LaCo2Al3 (Cmcm)

The starting structure is that of EuNi2Ga3 (Cmcm), with Ni replaced by Co, Ga replaced by Al, and Eu replaced by La.

VASP relaxed the atoms and the lattice in PBE, with PBE PAW potentials (Al, Co, La), a 520 eV cutoff, Gaussian smearing of 0.1 eV and 4×4×5 k-points along the computed cell's own vectors. The spins are collinear and spin–orbit coupling is left out, so no moment has an orbital part. An atom's moment is the part within a sphere round it, so the atoms' moments needn't add up to the cell's.

Computing times, on virtual CPUs of a shared Intel Xeon server
Method | k-points | Work | Runs | Total CPU time
PBE (VASP) | 4×4×5 | 1 cell of 12 atoms, relaxed | 6 | 2.1 h
A total includes any relaxation, mostly from another method's geometry, and further runs for band edges, spin states, other properties or references, whose cells and meshes can differ.

The PBE formation energy is against the pure elements, each relaxed by the same method, and has no fitted corrections. In a test on known compounds, such values lay typically 0.05 eV per atom from measured enthalpies, and over 0.18 in one case of ten. It doesn't show whether the crystal is stable against other compounds.

Property | Method and value
Net spin moment of the 12-atom cell | PBE gives 0.00 μB
Formation energy | PBE gives −0.498 eV/atom
Volume | PBE gives 16.98 Å³ per atom

In PBE the state given has no atom with a moment of 0.1 μB or more, and no gap or one of under 0.1 eV. Its spins started with sizes of 2.5 μB on Co. The crystal was first relaxed from a start with parallel spins, and two other patterns of signs were then tried at that geometry. Both ended with much the same moments as the first. An order that wasn't tried may lie lower. The relaxation kept the symmetry of the atoms and their starting spins. Any distortions of under 0.02 Å were then averaged out.

The crystal is orthorhombic, Cmcm (No. 63), with a = 10.115 Å, b = 7.692 Å, c = 5.236 Å. These and the sites are of the conventional cell, and the computed one has 12 atoms.

Element | Site | Position | Spin moment in PBE (μB)
Al | 4c | 0, 0.0581, 1/4 | 0.00
Al | 8g | 0.1985, 0.2775, 1/4 | 0.00
Co | 8e | 0.1992, 0, 0 | 0.00
La | 4c | 0, 0.6499, 1/4 | 0.00